Hf5ZrO3 (P31m)

This crystal was derived from Ti2O (P-3m1) by replacing 16.7% of the Ti by Zr in an ordered pattern, then replacing Ti by Ag, then replacing Ag by Hf.

Method
Structure relaxed by r2SCAN in our DFT code. Relaxed separately: the hybrid HSE06 (our DFT code), PBEsol (our DFT code) and the machine-learned potential PET-OMat-S.

Computing times, on virtual CPUs of a shared AMD EPYC server
Method | k-points | One run
r2SCAN (our DFT code) | 6×7×7 | 74 s on 1 CPU
r2SCAN (VASP) | 6×7×7 | not given
PBEsol (our DFT code) | 6×7×7 | 51 s on 1 CPU
r2SCAN (our DFT code, second run) | 6×7×7 | 68 s on 1 CPU
HSE06 (our DFT code) | 6×7×7 | 3.7 min on 8 CPUs
PET-OMat-S | n/a | under 1 s on 1 CPU
One run is the wall time to compute the 9-atom cell from scratch, at fixed geometry with those k-points, plus any analysis of its bands, orbitals and charges, which differs between methods.

HSE06 tends to make a metal's bands too wide and its moments too large, so a GGA is often nearer to measurement. The density of states is a broadened average over interpolated bands, and can be 20% or more from the value at the Fermi level itself.

Properties
Formation energy (eV/atom): r2SCAN gives −1.865, HSE06 gives −1.773, PBEsol gives −1.790
Volume per atom (Å³): r2SCAN gives 15.43, HSE06 gives 15.43, PBEsol gives 15.15, PET-OMat-S gives 15.57
Bulk modulus (GPa): HSE06 gives 185, PBEsol gives 187, PET-OMat-S gives 154
Density of states at E_F (states/eV per atom): r2SCAN gives 0.23, HSE06 gives 0.20, PBEsol gives 0.26
Shear modulus (GPa): HSE06 gives 116, PBEsol gives 107, PET-OMat-S gives 78
Debye temperature from elasticity (K): HSE06 gives 406, PBEsol gives 390, PET-OMat-S gives 335

It has no band gap in r2SCAN, and the states at the Fermi level are mainly Hf d. It has none in HSE06 either.

Stability
At 0 K, r2SCAN finds no imaginary vibration at the zone centre.

Structure
The crystal is trigonal (P31m). Its primitive cell in extended XYZ format, in Å:
9
Lattice="0 0 -5.1775 4.8196 2.7826 0 4.8196 -2.7826 0" pbc="T T T"
O 4.82 2.735 -0.006
O 3.172 0.024 -0.006
O 6.467 0.024 -0.006
Zr 4.82 -0.928 -3.821
Hf 3.213 1.855 -3.781
Hf 1.607 -0.928 -3.781
Hf 6.423 -1.853 -1.377
Hf 4.82 0.923 -1.377
Hf 3.217 -1.853 -1.377